Relaxed structures: Ca3SiO5

In Ca3SiO5, one O atom in 15 (site 1 of 9) was replaced by N, S or As. All runs used one cell of 27 atoms, in which the atoms and the lattice relaxed.

N substituting for O (site 1 of 9) in Ca3SiO5 (R3m), 1 in 15, spin-polarized, relaxed in PBEsol:
27
Lattice="3.5475 6.1444 0 -3.5475 6.1444 0 0 -4.0963 8.3903" pbc="T T T"
Si 0 0 0.13
Ca -1.776 3.071 0.052
Ca 1.776 3.071 0.052
Ca 0 6.147 0.052
O 0 4.096 1.347
N 0 0 1.858
O -2.218 2.816 2.433
O 2.218 2.816 2.433
O 0 6.657 2.433
Ca 0 2.242 2.844
Ca -1.606 5.024 2.844
Ca 1.606 5.024 2.844
Si 0 8.193 3.013
O 0 4.096 4.204
O 0 8.193 4.678
O 0 1.557 5.087
O -2.199 5.366 5.087
O 2.199 5.366 5.087
Si 0 0 5.594
Ca -1.609 3.167 5.648
Ca 1.609 3.167 5.648
Ca 0 5.954 5.648
O 0 4.096 7.1
O 0 0 7.226
O -2.205 2.823 7.951
O 2.205 2.823 7.951
O 0 6.643 7.951

S substituting for O (site 1 of 9) in Ca3SiO5 (R3m), 1 in 15, relaxed in PBEsol:
27
Lattice="3.5963 6.229 0 -3.5963 6.229 0 0 -4.1527 8.5339" pbc="T T T"
Ca -1.803 3.112 0.05
Ca 1.803 3.112 0.05
Ca 0 6.234 0.05
O 0 4.153 1.407
S 0 0 1.95
O -2.256 2.85 2.5
O 2.256 2.85 2.5
O 0 6.757 2.5
Ca 0 2.4 2.975
Ca -1.518 5.029 2.975
Ca 1.518 5.029 2.975
Si 0 8.305 3.077
O 0 4.153 4.366
O 0 8.305 4.746
O 0 1.567 5.214
O -2.24 5.446 5.214
O 2.24 5.446 5.214
Si 0 0 5.721
Ca -1.62 3.217 5.746
Ca 1.62 3.217 5.746
Ca 0 6.024 5.746
O 0 4.153 7.288
O 0 0 7.367
O -2.24 2.86 7.936
O 2.24 2.86 7.936
O 0 6.739 7.936
Si 0 8.305 8.381

As substituting for O (site 1 of 9) in Ca3SiO5 (R3m), 1 in 15, spin-polarized, relaxed in PBEsol:
27
Lattice="3.6072 6.2478 0 -3.6072 6.2478 0 0 -4.1652 8.6572" pbc="T T T"
Ca -1.804 3.124 0.044
Ca 1.804 3.124 0.044
Ca 0 6.248 0.044
O 0 4.165 1.45
As 0 0 1.952
O -2.262 2.859 2.571
O 2.262 2.859 2.571
O 0 6.778 2.571
Ca 0 2.433 3.066
Ca -1.5 5.031 3.066
Ca 1.5 5.031 3.066
Si 0 8.33 3.146
O 0 4.165 4.45
O 0 8.33 4.816
O 0 1.571 5.316
O -2.247 5.462 5.316
O 2.247 5.462 5.316
Si 0 0 5.822
Ca -1.627 3.226 5.825
Ca 1.627 3.226 5.825
Ca 0 6.043 5.825
O 0 4.165 7.406
O 0 0 7.477
O -2.245 2.869 7.962
O 2.245 2.869 7.962
O 0 6.757 7.962
Si 0 8.33 8.388
